Relaxed structures: W2Ru5Ni

Biaxial strain was applied to W2Ru5Ni in the (001) plane. Positive strain is tensile. Indices refer to the conventional cell of the ordered crystal (Amm2). On the hexagonal axes of the simpler crystal in which Ni and Ru aren't told apart, (001) is of the type {10-10}. The atoms and the rest of the lattice relaxed, so that the only stress is the imposed one.

W2Ru5Ni (Amm2), -2% biaxial strain in the (001) plane, relaxed in r2SCAN:
{"group": "Amm2", "cell": {"a": 4.213, "b": 5.333, "c": 9.506}, "sites": [["Ni", "2a", 0, 0, 0.1664], ["Ru", "2b", 0.5, 0, 0.8332], ["Ru", "4d", 0, 0.2464, 0.4188], ["Ru", "4e", 0.5, 0.2418, 0.0843], ["W", "2a", 0, 0, 0.666], ["W", "2b", 0.5, 0, 0.3281]]}

W2Ru5Ni (Amm2), -2% biaxial strain in the (001) plane, relaxed in PBEsol:
{"group": "Amm2", "cell": {"a": 4.2, "b": 5.304, "c": 9.471}, "sites": [["Ni", "2a", 0, 0, 0.1665], ["Ru", "2b", 0.5, 0, 0.8332], ["Ru", "4d", 0, 0.247, 0.4192], ["Ru", "4e", 0.5, 0.2421, 0.0837], ["W", "2a", 0, 0, 0.6661], ["W", "2b", 0.5, 0, 0.3284]]}

W2Ru5Ni (Amm2), -1% biaxial strain in the (001) plane, relaxed in r2SCAN:
{"group": "Amm2", "cell": {"a": 4.256, "b": 5.388, "c": 9.428}, "sites": [["Ni", "2a", 0, 0, 0.1658], ["Ru", "2b", 0.5, 0, 0.8336], ["Ru", "4d", 0, 0.2468, 0.4182], ["Ru", "4e", 0.5, 0.2417, 0.0846], ["W", "2a", 0, 0, 0.6654], ["W", "2b", 0.5, 0, 0.3296]]}

W2Ru5Ni (Amm2), -1% biaxial strain in the (001) plane, relaxed in PBEsol:
{"group": "Amm2", "cell": {"a": 4.243, "b": 5.358, "c": 9.396}, "sites": [["Ni", "2a", 0, 0, 0.1659], ["Ru", "2b", 0.5, 0, 0.8336], ["Ru", "4d", 0, 0.2473, 0.4186], ["Ru", "4e", 0.5, 0.242, 0.084], ["W", "2a", 0, 0, 0.6657], ["W", "2b", 0.5, 0, 0.3297]]}

W2Ru5Ni (Amm2), +1% biaxial strain in the (001) plane, relaxed in r2SCAN:
{"group": "Amm2", "cell": {"a": 4.342, "b": 5.497, "c": 9.283}, "sites": [["Ni", "2a", 0, 0, 0.1646], ["Ru", "2b", 0.5, 0, 0.8346], ["Ru", "4d", 0, 0.2475, 0.417], ["Ru", "4e", 0.5, 0.2414, 0.0852], ["W", "2a", 0, 0, 0.6643], ["W", "2b", 0.5, 0, 0.3323]]}

W2Ru5Ni (Amm2), +1% biaxial strain in the (001) plane, relaxed in PBEsol:
{"group": "Amm2", "cell": {"a": 4.329, "b": 5.466, "c": 9.253}, "sites": [["Ni", "2a", 0, 0, 0.165], ["Ru", "2b", 0.5, 0, 0.8345], ["Ru", "4d", 0, 0.2481, 0.4173], ["Ru", "4e", 0.5, 0.2417, 0.0846], ["W", "2a", 0, 0, 0.6644], ["W", "2b", 0.5, 0, 0.3324]]}

W2Ru5Ni (Amm2), +2% biaxial strain in the (001) plane, relaxed in r2SCAN:
{"group": "Amm2", "cell": {"a": 4.385, "b": 5.551, "c": 9.215}, "sites": [["Ni", "2a", 0, 0, 0.1641], ["Ru", "2b", 0.5, 0, 0.835], ["Ru", "4d", 0, 0.2478, 0.4164], ["Ru", "4e", 0.5, 0.2412, 0.0855], ["W", "2a", 0, 0, 0.6637], ["W", "2b", 0.5, 0, 0.3335]]}

W2Ru5Ni (Amm2), +2% biaxial strain in the (001) plane, relaxed in PBEsol:
{"group": "Amm2", "cell": {"a": 4.372, "b": 5.52, "c": 9.187}, "sites": [["Ni", "2a", 0, 0, 0.1646], ["Ru", "2b", 0.5, 0, 0.8349], ["Ru", "4d", 0, 0.2484, 0.4167], ["Ru", "4e", 0.5, 0.2414, 0.0849], ["W", "2a", 0, 0, 0.6639], ["W", "2b", 0.5, 0, 0.3335]]}

W2Ru5Ni (Amm2), +2% biaxial strain in the (001) plane, other dimensions held, relaxed in r2SCAN:
{"group": "Amm2", "cell": {"a": 4.385, "b": 5.551, "c": 9.353}, "sites": [["Ni", "2a", 0, 0, 0.1645], ["Ru", "2b", 0.5, 0, 0.8346], ["Ru", "4d", 0, 0.247, 0.417], ["Ru", "4e", 0.5, 0.2415, 0.0853], ["W", "2a", 0, 0, 0.664], ["W", "2b", 0.5, 0, 0.3325]]}

W2Ru5Ni (Amm2), +2% biaxial strain in the (001) plane, other dimensions held, relaxed in PBEsol:
{"group": "Amm2", "cell": {"a": 4.372, "b": 5.52, "c": 9.322}, "sites": [["Ni", "2a", 0, 0, 0.1649], ["Ru", "2b", 0.5, 0, 0.8345], ["Ru", "4d", 0, 0.2477, 0.4173], ["Ru", "4e", 0.5, 0.2417, 0.0846], ["W", "2a", 0, 0, 0.6642], ["W", "2b", 0.5, 0, 0.3326]]}
